Relaxed structures: Ga4NAs2Sb

In Ga4NAs2Sb, one Sb atom in 4 was replaced by Se or Te. All runs used one cell of 32 atoms, in which the atoms and the lattice relaxed.

Ga4NAs2Sb (I-4), relaxed in BEEF-vdW (VASP):
{"group": "I-4", "cell": {"a": 5.627, "c": 11.035}, "sites": [["As", "2a", 0, 0, 0], ["As", "2c", 0, 0.5, 0.25], ["Ga", "8g", 0.1992, 0.7209, 0.858], ["N", "2d", 0, 0.5, 0.75], ["Sb", "2b", 0, 0, 0.5]]}

Se substituting for Sb in Ga4NAs2Sb (I-4), 1 in 4, relaxed in r2SCAN (VASP):
{"group": "I-4", "cell": {"a": 7.795, "c": 21.581}, "sites": [["As", "4e", 0, 0, 0.247], ["As", "4f", 0, 0.5, 0.0013], ["As", "8g", 0.247, 0.2513, 0.3748], ["Ga", "8g", 0.0311, 0.2597, 0.5712], ["Ga", "8g", 0.0394, 0.7643, 0.3201], ["Ga", "8g", 0.0415, 0.7575, 0.823], ["Ga", "8g", 0.0418, 0.2608, 0.0716], ["N", "8g", 0.2432, 0.2447, 0.6231], ["Sb", "2a", 0, 0, 0], ["Sb", "2c", 0, 0.5, 0.25], ["Sb", "2d", 0, 0.5, 0.75], ["Se", "2b", 0, 0, 0.5]]}

Se substituting for Sb in Ga4NAs2Sb (I-4), 1 in 4, relaxed in PBEsol (VASP):
{"group": "I-4", "cell": {"a": 7.783, "c": 21.474}, "sites": [["As", "4e", 0, 0, 0.2468], ["As", "4f", 0, 0.5, 0.0014], ["As", "8g", 0.2475, 0.2516, 0.3744], ["Ga", "8g", 0.0313, 0.2596, 0.5711], ["Ga", "8g", 0.0406, 0.7647, 0.3202], ["Ga", "8g", 0.0424, 0.2608, 0.0719], ["Ga", "8g", 0.0434, 0.7572, 0.8233], ["N", "8g", 0.2428, 0.2443, 0.623], ["Sb", "2a", 0, 0, 0], ["Sb", "2c", 0, 0.5, 0.25], ["Sb", "2d", 0, 0.5, 0.75], ["Se", "2b", 0, 0, 0.5]]}

Se substituting for Sb in Ga4NAs2Sb (I-4), 1 in 4, relaxed in BEEF-vdW (VASP):
{"group": "I-4", "cell": {"a": 7.94, "c": 22.029}, "sites": [["As", "4e", 0, 0, 0.2474], ["As", "4f", 0, 0.5, 0.0014], ["As", "8g", 0.247, 0.2515, 0.3746], ["Ga", "8g", 0.0317, 0.2599, 0.5711], ["Ga", "8g", 0.0404, 0.7634, 0.3202], ["Ga", "8g", 0.042, 0.7572, 0.8227], ["Ga", "8g", 0.0423, 0.2603, 0.0713], ["N", "8g", 0.2438, 0.2453, 0.6232], ["Sb", "2a", 0, 0, 0], ["Sb", "2c", 0, 0.5, 0.25], ["Sb", "2d", 0, 0.5, 0.75], ["Se", "2b", 0, 0, 0.5]]}

Te substituting for Sb in Ga4NAs2Sb (I-4), 1 in 4, relaxed in r2SCAN (VASP):
{"group": "I-4", "cell": {"a": 7.832, "c": 21.668}, "sites": [["As", "4e", 0, 0, 0.2493], ["As", "4f", 0, 0.5, 0.0013], ["As", "8g", 0.2478, 0.7489, 0.1259], ["Ga", "8g", 0.0341, 0.2704, 0.5741], ["Ga", "8g", 0.0401, 0.7605, 0.8213], ["Ga", "8g", 0.0402, 0.7621, 0.3207], ["Ga", "8g", 0.0411, 0.2597, 0.0716], ["N", "8g", 0.2472, 0.2488, 0.6245], ["Sb", "2a", 0, 0, 0], ["Sb", "2c", 0, 0.5, 0.25], ["Sb", "2d", 0, 0.5, 0.75], ["Te", "2b", 0, 0, 0.5]]}

Te substituting for Sb in Ga4NAs2Sb (I-4), 1 in 4, relaxed in PBEsol (VASP):
{"group": "I-4", "cell": {"a": 7.821, "c": 21.552}, "sites": [["As", "4e", 0, 0, 0.2492], ["As", "4f", 0, 0.5, 0.0015], ["As", "8g", 0.2474, 0.7488, 0.1262], ["Ga", "8g", 0.0344, 0.2705, 0.5743], ["Ga", "8g", 0.0412, 0.7605, 0.8215], ["Ga", "8g", 0.0414, 0.7624, 0.3208], ["Ga", "8g", 0.0421, 0.2597, 0.0718], ["N", "8g", 0.2469, 0.2487, 0.6245], ["Sb", "2a", 0, 0, 0], ["Sb", "2c", 0, 0.5, 0.25], ["Sb", "2d", 0, 0.5, 0.75], ["Te", "2b", 0, 0, 0.5]]}

Te substituting for Sb in Ga4NAs2Sb (I-4), 1 in 4, relaxed in BEEF-vdW (VASP):
{"group": "I-4", "cell": {"a": 7.975, "c": 22.132}, "sites": [["As", "4e", 0, 0, 0.2495], ["As", "4f", 0, 0.5, 0.001], ["As", "8g", 0.2479, 0.7487, 0.1262], ["Ga", "8g", 0.035, 0.2695, 0.5742], ["Ga", "8g", 0.0407, 0.7604, 0.8209], ["Ga", "8g", 0.0411, 0.7614, 0.3206], ["Ga", "8g", 0.0414, 0.2593, 0.0713], ["N", "8g", 0.2478, 0.249, 0.6247], ["Sb", "2a", 0, 0, 0], ["Sb", "2c", 0, 0.5, 0.25], ["Sb", "2d", 0, 0.5, 0.75], ["Te", "2b", 0, 0, 0.5]]}
